Relaxed structures: GeSi13

The amount of P in GeSi13 was varied, by putting it in place of one Si atom (site 2 of 13) in cells of 42 and 14 atoms. In each cell the atoms and the lattice relaxed.

GeSi13 (R3m), relaxed in LDA (CP2K):
{"group": "R3m", "cell": {"a": 3.821, "c": 65.454}, "sites": [["Ge", "3a", 0, 0, 0.5], ["Si", "3a", 0, 0, 0.0355], ["Si", "3a", 0, 0, 0.0712], ["Si", "3a", 0, 0, 0.1791], ["Si", "3a", 0, 0, 0.2147], ["Si", "3a", 0, 0, 0.3214], ["Si", "3a", 0, 0, 0.3571], ["Si", "3a", 0, 0, 0.4638], ["Si", "3a", 0, 0, 0.6073], ["Si", "3a", 0, 0, 0.6429], ["Si", "3a", 0, 0, 0.7497], ["Si", "3a", 0, 0, 0.7853], ["Si", "3a", 0, 0, 0.8932], ["Si", "3a", 0, 0, 0.9288]]}

P substituting for Si (site 2 of 13) in GeSi13 (R3m), 2.56% P, relaxed in r2SCAN (VASP):
42
Lattice="-5.7818 -3.3381 -0.0011 5.7777 -3.3311 0.0005 1.9304 1.1145 21.9636" pbc="T T T"
Si 1.924 -5.554 0.79
Si -0.001 -2.223 0.762
Si 3.854 -2.221 0.791
Si -0.004 -4.447 1.537
Si -1.929 -1.113 1.537
Si 1.928 -1.109 1.537
Si -0.002 -4.434 3.891
Si -1.916 -1.118 3.891
Si 1.918 -1.115 3.892
Si -1.932 -3.338 4.668
Si 1.928 -3.336 4.67
Si 5.778 -3.327 4.67
Si -1.928 -3.336 7.025
Si 1.929 -3.334 7.025
Si 5.78 -3.327 7.025
Si -3.853 -2.225 7.809
Si 0.001 -2.222 7.802
Si 3.852 -2.22 7.81
Si -3.853 -2.226 10.156
Si 0 -2.222 10.153
Si 3.852 -2.219 10.157
Ge -0.003 -4.446 10.982
Ge -1.927 -1.113 10.982
Ge 1.925 -1.111 10.99
Si 0.001 -4.444 13.381
Si -1.923 -1.111 13.381
Si 1.928 -1.109 13.395
Si -1.922 -3.332 14.159
Si 1.927 -3.338 14.161
Si 5.776 -3.327 14.162
Si -1.92 -3.331 16.517
Si 1.927 -3.338 16.518
Si 5.775 -3.326 16.518
Si -3.852 -2.242 17.288
Si 0.014 -2.214 17.289
Si 3.839 -2.211 17.289
Si -3.848 -2.231 19.632
Si 0.002 -2.221 19.636
Si 3.85 -2.213 19.633
Si 0.001 -4.45 20.425
Si 3.849 -4.439 20.425
P 1.928 -1.109 20.39

P substituting for Si (site 2 of 13) in GeSi13 (R3m), 2.56% P, relaxed in PBEsol (VASP):
42
Lattice="-5.778 -3.336 0.0008 5.773 -3.3271 -0.0004 1.9236 1.1106 21.9434" pbc="T T T"
Si 1.921 -5.549 0.794
Si -0.003 -2.222 0.761
Si 3.85 -2.219 0.793
Si -0.006 -4.443 1.538
Si -1.928 -1.114 1.538
Si 1.925 -1.109 1.536
Si -0.004 -4.43 3.89
Si -1.916 -1.119 3.89
Si 1.913 -1.116 3.89
Si -1.934 -3.337 4.665
Si 1.926 -3.335 4.666
Si 5.77 -3.322 4.665
Si -1.93 -3.334 7.02
Si 1.926 -3.332 7.018
Si 5.773 -3.323 7.018
Si -3.853 -2.226 7.803
Si -0.002 -2.221 7.793
Si 3.847 -2.218 7.802
Si -3.852 -2.226 10.148
Si -0.001 -2.221 10.142
Si 3.847 -2.217 10.147
Ge -0.004 -4.442 10.972
Ge -1.927 -1.113 10.972
Ge 1.922 -1.11 10.982
Si -0.002 -4.441 13.367
Si -1.924 -1.111 13.367
Si 1.924 -1.109 13.385
Si -1.923 -3.33 14.147
Si 1.923 -3.337 14.148
Si 5.767 -3.323 14.148
Si -1.921 -3.329 16.503
Si 1.922 -3.339 16.502
Si 5.765 -3.323 16.502
Si -3.854 -2.244 17.272
Si 0.011 -2.214 17.272
Si 3.83 -2.21 17.271
Si -3.851 -2.237 19.615
Si 0 -2.22 19.618
Si 3.838 -2.21 19.614
Si -0.005 -4.449 20.41
Si 3.84 -4.437 20.409
P 1.92 -1.111 20.373

P substituting for Si (site 2 of 13) in GeSi13 (R3m), 2.56% P, relaxed in LDA (CP2K):
42
Lattice="-5.7276 -3.3068 0.0007 5.7226 -3.2981 -0.0003 1.9072 1.1011 21.752" pbc="T T T"
Si 1.904 -5.501 0.786
Si -0.003 -2.202 0.758
Si 3.816 -2.2 0.785
Si -0.006 -4.405 1.526
Si -1.912 -1.104 1.526
Si 1.908 -1.099 1.523
Si -0.004 -4.392 3.858
Si -1.9 -1.109 3.858
Si 1.897 -1.106 3.858
Si -1.917 -3.307 4.627
Si 1.908 -3.305 4.628
Si 5.72 -3.294 4.627
Si -1.913 -3.305 6.961
Si 1.909 -3.303 6.96
Si 5.722 -3.294 6.96
Si -3.819 -2.206 7.739
Si -0.002 -2.202 7.73
Si 3.813 -2.199 7.738
Si -3.818 -2.206 10.064
Si -0.001 -2.201 10.059
Si 3.814 -2.197 10.063
Ge -0.004 -4.403 10.875
Ge -1.909 -1.103 10.875
Ge 1.906 -1.1 10.884
Si -0.002 -4.402 13.246
Si -1.907 -1.101 13.246
Si 1.908 -1.099 13.263
Si -1.906 -3.301 14.02
Si 1.906 -3.307 14.022
Si 5.717 -3.294 14.021
Si -1.904 -3.3 16.356
Si 1.905 -3.309 16.356
Si 5.715 -3.295 16.355
Si -3.82 -2.224 17.118
Si 0.011 -2.194 17.119
Si 3.798 -2.19 17.117
Si -3.817 -2.214 19.441
Si -0.003 -2.202 19.444
Si 3.807 -2.192 19.44
Si -0.005 -4.411 20.231
Si 3.806 -4.398 20.23
P 1.903 -1.102 20.194

P substituting for Si (site 2 of 13) in GeSi13 (R3m), 7.69% P, relaxed in r2SCAN (VASP):
14
Lattice="3.8691 0 0 -1.9346 -3.3508 0 0 2.2338 -21.6382" pbc="T T T"
Si 0 0 -20.924
Si 1.935 1.117 -20.211
Si 1.935 1.117 -17.856
Si 1.935 -1.117 -17.097
Si 1.935 -1.117 -14.742
Si 0 0 -13.976
Si 0 0 -11.627
Ge 0 -2.234 -10.81
Si 0 -2.234 -8.407
Si 1.935 -1.117 -7.645
Si 1.935 -1.117 -5.287
Si 0 0 -4.539
Si 0 0 -2.198
P 0 -2.234 -1.558

P substituting for Si (site 2 of 13) in GeSi13 (R3m), 7.69% P, relaxed in PBEsol (VASP):
14
Lattice="3.8686 0 0 -1.9343 -3.3503 0 0 2.2335 -21.5832" pbc="T T T"
Si 0 0 -20.87
Si 1.934 1.117 -20.167
Si 1.934 1.117 -17.813
Si 1.934 -1.117 -17.059
Si 1.934 -1.117 -14.706
Si 0 0 -13.943
Si 0 0 -11.596
Ge 0 -2.234 -10.781
Si 0 -2.234 -8.381
Si 1.934 -1.117 -7.623
Si 1.934 -1.117 -5.268
Si 0 0 -4.526
Si 0 0 -2.188
P 0 -2.234 -1.557

P substituting for Si (site 2 of 13) in GeSi13 (R3m), 7.69% P, relaxed in LDA (CP2K):
14
Lattice="3.8339 0 0 -1.917 -3.3203 0 0 2.2135 -21.4112" pbc="T T T"
Si 0 0 -20.701
Si 1.917 1.107 -20.001
Si 1.917 1.107 -17.668
Si 1.917 -1.107 -16.918
Si 1.917 -1.107 -14.584
Si 0 0 -13.826
Si 0 0 -11.499
Ge 0 -2.214 -10.697
Si 0 -2.214 -8.32
Si 1.917 -1.107 -7.567
Si 1.917 -1.107 -5.232
Si 0 0 -4.494
Si 0 0 -2.179
P 0 -2.214 -1.545
